Relaxed structures: In2O3

Films of In2O3 with (0001) faces were cut to different thicknesses. Each has the bulk's composition, and bare surfaces. The in-plane lattice was held at the bulk's, and all atoms relaxed.

The (0001) surface of In2O3 (R-3c), 19.3 Å film, relaxed in PBEsol (Quantum ESPRESSO):
40
Lattice="5.5013 0 0 -2.7506 4.7642 0 0 0 31.6273" pbc="T T F"
In 0 3.176 7.242
O 3.648 0.181 7.304
O 1.083 1.514 7.304
O 3.521 3.069 7.304
In 0 0 8.236
In 2.751 1.588 8.697
O -0.832 1.452 9.734
O 1.909 3.318 9.734
O -1.077 4.759 9.734
In 0 3.176 10.676
In 0 0 11.288
O 0.803 1.751 12.197
O -1.636 3.194 12.197
O 0.833 4.584 12.197
In 2.751 1.588 13.036
In 0 3.176 13.764
O 1.939 0.18 14.607
O 4.375 1.589 14.607
O 1.937 2.995 14.607
In 0 0 15.46
In 2.751 1.588 16.168
O 0.812 1.408 17.021
O -1.937 3.358 17.021
O 1.126 4.763 17.021
In 0 3.176 17.864
In 0 0 18.591
O -0.833 1.768 19.431
O 1.636 3.159 19.431
O -0.803 4.602 19.431
In 2.751 1.588 20.34
In 0 3.176 20.951
O 3.583 0.136 21.893
O 1.077 1.593 21.893
O 3.592 3.035 21.893
In 0 0 22.93
In 2.751 1.588 23.392
O 1.667 0.074 24.323
O 4.604 1.407 24.323
O 1.981 3.283 24.323
In 0 3.176 24.385
